Relaxed structures: Ba3GeO

Shear strain was applied to Ba3GeO between [001] and [100]. The strain is the decrease of the right angle between them, in hundredths of a radian. Only the atoms relaxed in the strained cells.

Ba3GeO (Pnma), relaxed in r2SCAN (VASP):
{"group": "Pnma", "cell": {"a": 7.638, "b": 10.761, "c": 7.546}, "sites": [["Ba", "4c", 0.017, 0.25, 0.0751], ["Ba", "8d", 0.2152, 0.0392, 0.7141], ["Ge", "4c", 0.0328, 0.75, 0.4897], ["O", "4a", 0, 0, 0]]}

Ba3GeO (Pnma), relaxed in PBEsol (VASP):
{"group": "Pnma", "cell": {"a": 7.539, "b": 10.618, "c": 7.439}, "sites": [["Ba", "4c", 0.0174, 0.25, 0.0761], ["Ba", "8d", 0.2156, 0.0393, 0.7139], ["Ge", "4c", 0.034, 0.75, 0.4879], ["O", "4a", 0, 0, 0]]}

Ba3GeO (Pnma), +1.2% shear strain between [001] and [100], relaxed in r2SCAN (VASP):
{"group": "P2_1/m", "cell": {"a": 7.545, "b": 10.76, "c": 7.639, "beta": 90.69}, "sites": [["Ba", "2e", 0.0746, 0.75, 0.9829], ["Ba", "2e", 0.4252, 0.75, 0.4831], ["Ba", "4f", 0.214, 0.0388, 0.7151], ["Ba", "4f", 0.2864, 0.0392, 0.2145], ["Ge", "2e", 0.01, 0.25, 0.4663], ["Ge", "2e", 0.4899, 0.25, 0.968], ["O", "2a", 0, 0, 0], ["O", "2d", 0.5, 0, 0.5]]}

Ba3GeO (Pnma), +1.2% shear strain between [001] and [100], relaxed in PBEsol (VASP):
{"group": "P2_1/m", "cell": {"a": 7.439, "b": 10.617, "c": 7.539, "beta": 90.69}, "sites": [["Ba", "2e", 0.076, 0.75, 0.9828], ["Ba", "2e", 0.4237, 0.75, 0.4823], ["Ba", "4f", 0.2142, 0.0389, 0.716], ["Ba", "4f", 0.2863, 0.0398, 0.2154], ["Ge", "2e", 0.0121, 0.25, 0.4651], ["Ge", "2e", 0.488, 0.25, 0.967], ["O", "2a", 0, 0, 0], ["O", "2d", 0.5, 0, 0.5]]}

Ba3GeO (Pnma), +2.4% shear strain between [001] and [100], relaxed in r2SCAN (VASP):
{"group": "P2_1/m", "cell": {"a": 7.546, "b": 10.76, "c": 7.64, "beta": 91.38}, "sites": [["Ba", "2e", 0.0746, 0.75, 0.9826], ["Ba", "2e", 0.425, 0.75, 0.4833], ["Ba", "4f", 0.2141, 0.0386, 0.7151], ["Ba", "4f", 0.2868, 0.0395, 0.214], ["Ge", "2e", 0.0101, 0.25, 0.4652], ["Ge", "2e", 0.4898, 0.25, 0.9687], ["O", "2a", 0, 0, 0], ["O", "2d", 0.5, 0, 0.5]]}

Ba3GeO (Pnma), +2.4% shear strain between [001] and [100], relaxed in PBEsol (VASP):
{"group": "P2_1/m", "cell": {"a": 7.44, "b": 10.617, "c": 7.54, "beta": 91.38}, "sites": [["Ba", "2e", 0.0759, 0.75, 0.9831], ["Ba", "2e", 0.4235, 0.75, 0.482], ["Ba", "4f", 0.2145, 0.0385, 0.7163], ["Ba", "4f", 0.2864, 0.0402, 0.2152], ["Ge", "2e", 0.012, 0.25, 0.4644], ["Ge", "2e", 0.488, 0.25, 0.9681], ["O", "2a", 0, 0, 0], ["O", "2d", 0.5, 0, 0.5]]}

Ba3GeO (Pnma), +3.6% shear strain between [001] and [100], relaxed in r2SCAN (VASP):
{"group": "P2_1/m", "cell": {"a": 7.546, "b": 10.76, "c": 7.64, "beta": 92.06}, "sites": [["Ba", "2e", 0.0752, 0.75, 0.983], ["Ba", "2e", 0.4243, 0.75, 0.4827], ["Ba", "4f", 0.2146, 0.0384, 0.7158], ["Ba", "4f", 0.2866, 0.0403, 0.2143], ["Ge", "2e", 0.0102, 0.25, 0.4645], ["Ge", "2e", 0.4896, 0.25, 0.9697], ["O", "2a", 0, 0, 0], ["O", "2d", 0.5, 0, 0.5]]}

Ba3GeO (Pnma), +3.6% shear strain between [001] and [100], relaxed in PBEsol (VASP):
{"group": "P2_1/m", "cell": {"a": 7.44, "b": 10.617, "c": 7.54, "beta": 92.06}, "sites": [["Ba", "2e", 0.0763, 0.75, 0.9836], ["Ba", "2e", 0.4231, 0.75, 0.4814], ["Ba", "4f", 0.2149, 0.0382, 0.7167], ["Ba", "4f", 0.2865, 0.0409, 0.215], ["Ge", "2e", 0.012, 0.25, 0.4631], ["Ge", "2e", 0.4878, 0.25, 0.9692], ["O", "2a", 0, 0, 0], ["O", "2d", 0.5, 0, 0.5]]}
